Relaxed structures: Pb2SnTiO6

Biaxial strain was applied to Pb2SnTiO6 in the (001) plane. Positive strain is tensile. Indices refer to the conventional cell of the ordered crystal (P21/c). On the tetragonal axes of the simpler crystal in which Ti and Pb aren't told apart, (001) is of the type {100}. The atoms and the rest of the lattice relaxed, so that the only stress is the imposed one.

Pb2SnTiO6 (P21/c), -1.5% biaxial strain in the (001) plane, relaxed in PBEsol:
{"group": "P2_1/c", "cell": {"a": 7.923, "b": 5.547, "c": 5.688, "beta": 90.37}, "sites": [["O", "4e", 0.0167, 0.6928, 0.195], ["O", "4e", 0.2581, 0.0327, 0.002], ["O", "4e", 0.4861, 0.7472, 0.7528], ["Pb", "4e", 0.2634, 0.0019, 0.4946], ["Sn", "2a", 0, 0, 0], ["Ti", "2b", 0.5, 0, 0]]}

Pb2SnTiO6 (P21/c), +1.5% biaxial strain in the (001) plane, relaxed in PBEsol:
{"group": "P2_1/c", "cell": {"a": 8.164, "b": 5.716, "c": 5.542, "beta": 90.26}, "sites": [["O", "4e", 0.015, 0.1915, 0.6896], ["O", "4e", 0.2584, 0.5338, 0.4998], ["O", "4e", 0.4868, 0.245, 0.2549], ["Pb", "4e", 0.2634, 0.5073, 0.9993], ["Sn", "2a", 0, 0, 0], ["Ti", "2b", 0.5, 0, 0]]}

Pb2SnTiO6 (P21/c), +3% biaxial strain in the (001) plane, relaxed in PBEsol:
{"group": "P2_1/c", "cell": {"a": 8.285, "b": 5.801, "c": 5.477, "beta": 90.21}, "sites": [["O", "4e", 0.0142, 0.1908, 0.6871], ["O", "4e", 0.2586, 0.5352, 0.4993], ["O", "4e", 0.4872, 0.2442, 0.2556], ["Pb", "4e", 0.2634, 0.511, 0.0003], ["Sn", "2a", 0, 0, 0], ["Ti", "2b", 0.5, 0, 0]]}

Pb2SnTiO6 (P21/c), +3% biaxial strain in the (001) plane, other dimensions held, relaxed in PBEsol:
{"group": "P2_1/c", "cell": {"a": 8.285, "b": 5.801, "c": 5.613, "beta": 90.32}, "sites": [["O", "4e", 0.0148, 0.1932, 0.6918], ["O", "4e", 0.2591, 0.5355, 0.4983], ["O", "4e", 0.487, 0.2442, 0.2556], ["Pb", "4e", 0.2636, 0.5104, 0.0024], ["Sn", "2a", 0, 0, 0], ["Ti", "2b", 0.5, 0, 0]]}
